Relaxed structures: RuAl

Biaxial strain was applied to RuAl in the (001) plane. Positive strain is tensile. The atoms and the rest of the lattice relaxed, so that the only stress is the imposed one.

RuAl (Pm-3m), +0.8% biaxial strain in the (001) plane, relaxed in PBEsol (our DFT code):
{"group": "P4/mmm", "cell": {"a": 3.0, "c": 2.953}, "sites": [["Al", "1a", 0, 0, 0], ["Ru", "1d", 0.5, 0.5, 0.5]]}

RuAl (Pm-3m), +0.8% biaxial strain in the (001) plane, relaxed in optB88-vdW (VASP):
{"group": "P4/mmm", "cell": {"a": 3.026, "c": 2.979}, "sites": [["Al", "1a", 0, 0, 0], ["Ru", "1d", 0.5, 0.5, 0.5]]}

RuAl (Pm-3m), +1.6% biaxial strain in the (001) plane, relaxed in PBEsol (our DFT code):
{"group": "P4/mmm", "cell": {"a": 3.024, "c": 2.931}, "sites": [["Al", "1a", 0, 0, 0], ["Ru", "1d", 0.5, 0.5, 0.5]]}

RuAl (Pm-3m), +1.6% biaxial strain in the (001) plane, relaxed in optB88-vdW (VASP):
{"group": "P4/mmm", "cell": {"a": 3.05, "c": 2.957}, "sites": [["Al", "1a", 0, 0, 0], ["Ru", "1d", 0.5, 0.5, 0.5]]}

RuAl (Pm-3m), +2.4% biaxial strain in the (001) plane, relaxed in PBEsol (our DFT code):
{"group": "P4/mmm", "cell": {"a": 3.048, "c": 2.911}, "sites": [["Al", "1a", 0, 0, 0], ["Ru", "1d", 0.5, 0.5, 0.5]]}

RuAl (Pm-3m), +2.4% biaxial strain in the (001) plane, relaxed in optB88-vdW (VASP):
{"group": "P4/mmm", "cell": {"a": 3.074, "c": 2.937}, "sites": [["Al", "1a", 0, 0, 0], ["Ru", "1d", 0.5, 0.5, 0.5]]}

RuAl (Pm-3m), +2.4% biaxial strain in the (001) plane, other dimensions held, relaxed in PBEsol (our DFT code):
{"group": "P4/mmm", "cell": {"a": 3.048, "c": 2.976}, "sites": [["Al", "1a", 0, 0, 0], ["Ru", "1d", 0.5, 0.5, 0.5]]}

RuAl (Pm-3m), +2.4% biaxial strain in the (001) plane, other dimensions held, relaxed in optB88-vdW (VASP):
{"group": "P4/mmm", "cell": {"a": 3.074, "c": 3.002}, "sites": [["Al", "1a", 0, 0, 0], ["Ru", "1d", 0.5, 0.5, 0.5]]}
